HfZrNb2O8 (P422)

This crystal was derived from HfZrTi2O8 (P222; itself made from HfO2 by substitution) by replacing Ti by Nb.

How was it computed?
PBE: plane-wave DFT (VASP), gave the structure
SevenNet-l3i5: machine-learned potential, relaxed for itself

Computing times, on virtual CPUs of a shared server
Method | k-points | One run
PBE (VASP) | 7×7×7 | 4.4 min on 1 CPU
SevenNet-l3i5 | n/a | under 1 s on 1 CPU
One run is the wall time to compute the 12-atom cell from scratch, at fixed geometry with those k-points, plus any analysis of its bands, orbitals and charges, which differs between methods.

The density of states is a broadened average over interpolated bands, and can be 20% or more from the value at the Fermi level itself.

Where are the atoms?
The crystal is tetragonal (P422). Its primitive cell in fractional coordinates:
a, b, c = 5.084, 5.134, 5.134 Å; α, β, γ = 90°, 90°, 90°
O 0.7628 0.1983 0.7028
O 0.2372 0.2972 0.8017
O 0.2372 0.1983 0.2972
O 0.7628 0.2972 0.1983
O 0.2372 0.8017 0.7028
O 0.7628 0.7028 0.8017
O 0.7628 0.8017 0.2972
O 0.2372 0.7028 0.1983
Nb 0.5 0 0.5
Nb 0.5 0.5 0
Zr 0 0.5 0.5
Hf 0 0 0

What does the calculation predict?
Property | PBE | SevenNet-l3i5
Formation energy (eV/atom) | −2.907 | −2.833
Volume per atom (Å³) | 11.17 | 11.34
Density of states within 0.4 eV of E_F (states/eV per atom) | 0.54 | n/a

It has no band gap in PBE, and the states at the Fermi level are mainly Nb d.

What is known of its stability?
At 0 K, SevenNet-l3i5 finds it unstable against strain.